Relaxed structures: VPdAu

A uniaxial stress strained VPdAu along [001]. Positive strain is tensile. Indices refer to the conventional cell of the ordered crystal (Pmmm). The atoms and the rest of the lattice relaxed, so that the only stress is the imposed one.

VPdAu (Pmmm), relaxed in r2SCAN (VASP):
{"group": "Pmmm", "cell": {"a": 2.811, "b": 3.83, "c": 8.346}, "sites": [["Au", "2q", 0, 0, 0.3342], ["Pd", "2t", 0.5, 0.5, 0.1602], ["V", "1a", 0, 0, 0], ["V", "1h", 0.5, 0.5, 0.5]]}

VPdAu (Pmmm), relaxed in PBEsol (Quantum ESPRESSO):
{"group": "Pmmm", "cell": {"a": 2.784, "b": 3.813, "c": 8.269}, "sites": [["Au", "2q", 0, 0, 0.3342], ["Pd", "2t", 0.5, 0.5, 0.1606], ["V", "1a", 0, 0, 0], ["V", "1h", 0.5, 0.5, 0.5]]}

VPdAu (Pmmm), -2% uniaxial strain along [001], relaxed in r2SCAN (VASP):
{"group": "Pmmm", "cell": {"a": 2.808, "b": 3.886, "c": 8.179}, "sites": [["Au", "2q", 0, 0, 0.3333], ["Pd", "2t", 0.5, 0.5, 0.1623], ["V", "1a", 0, 0, 0], ["V", "1h", 0.5, 0.5, 0.5]]}

VPdAu (Pmmm), -2% uniaxial strain along [001], relaxed in PBEsol (Quantum ESPRESSO):
{"group": "Pmmm", "cell": {"a": 2.781, "b": 3.866, "c": 8.104}, "sites": [["Au", "2q", 0, 0, 0.3334], ["Pd", "2t", 0.5, 0.5, 0.1625], ["V", "1a", 0, 0, 0], ["V", "1h", 0.5, 0.5, 0.5]]}

VPdAu (Pmmm), -1% uniaxial strain along [001], relaxed in r2SCAN (VASP):
{"group": "Pmmm", "cell": {"a": 2.81, "b": 3.857, "c": 8.262}, "sites": [["Au", "2q", 0, 0, 0.3338], ["Pd", "2t", 0.5, 0.5, 0.1612], ["V", "1a", 0, 0, 0], ["V", "1h", 0.5, 0.5, 0.5]]}

VPdAu (Pmmm), -1% uniaxial strain along [001], relaxed in PBEsol (Quantum ESPRESSO):
{"group": "Pmmm", "cell": {"a": 2.783, "b": 3.839, "c": 8.186}, "sites": [["Au", "2q", 0, 0, 0.3338], ["Pd", "2t", 0.5, 0.5, 0.1615], ["V", "1a", 0, 0, 0], ["V", "1h", 0.5, 0.5, 0.5]]}

VPdAu (Pmmm), +1% uniaxial strain along [001], relaxed in r2SCAN (VASP):
{"group": "Pmmm", "cell": {"a": 2.811, "b": 3.805, "c": 8.429}, "sites": [["Au", "2q", 0, 0, 0.3346], ["Pd", "2t", 0.5, 0.5, 0.1592], ["V", "1a", 0, 0, 0], ["V", "1h", 0.5, 0.5, 0.5]]}

VPdAu (Pmmm), +1% uniaxial strain along [001], relaxed in PBEsol (Quantum ESPRESSO):
{"group": "Pmmm", "cell": {"a": 2.784, "b": 3.789, "c": 8.352}, "sites": [["Au", "2q", 0, 0, 0.3346], ["Pd", "2t", 0.5, 0.5, 0.1596], ["V", "1a", 0, 0, 0], ["V", "1h", 0.5, 0.5, 0.5]]}

VPdAu (Pmmm), +2% uniaxial strain along [001], relaxed in r2SCAN (VASP):
{"group": "Pmmm", "cell": {"a": 2.811, "b": 3.781, "c": 8.513}, "sites": [["Au", "2q", 0, 0, 0.3349], ["Pd", "2t", 0.5, 0.5, 0.1581], ["V", "1a", 0, 0, 0], ["V", "1h", 0.5, 0.5, 0.5]]}

VPdAu (Pmmm), +2% uniaxial strain along [001], relaxed in PBEsol (Quantum ESPRESSO):
{"group": "Pmmm", "cell": {"a": 2.784, "b": 3.766, "c": 8.435}, "sites": [["Au", "2q", 0, 0, 0.3349], ["Pd", "2t", 0.5, 0.5, 0.1587], ["V", "1a", 0, 0, 0], ["V", "1h", 0.5, 0.5, 0.5]]}

VPdAu (Pmmm), +2% uniaxial strain along [001], other dimensions held, relaxed in r2SCAN (VASP):
{"group": "Pmmm", "cell": {"a": 2.811, "b": 3.83, "c": 8.513}, "sites": [["Au", "2q", 0, 0, 0.3348], ["Pd", "2t", 0.5, 0.5, 0.1586], ["V", "1a", 0, 0, 0], ["V", "1h", 0.5, 0.5, 0.5]]}

VPdAu (Pmmm), +2% uniaxial strain along [001], other dimensions held, relaxed in PBEsol (Quantum ESPRESSO):
{"group": "Pmmm", "cell": {"a": 2.784, "b": 3.813, "c": 8.435}, "sites": [["Au", "2q", 0, 0, 0.3347], ["Pd", "2t", 0.5, 0.5, 0.1591], ["V", "1a", 0, 0, 0], ["V", "1h", 0.5, 0.5, 0.5]]}
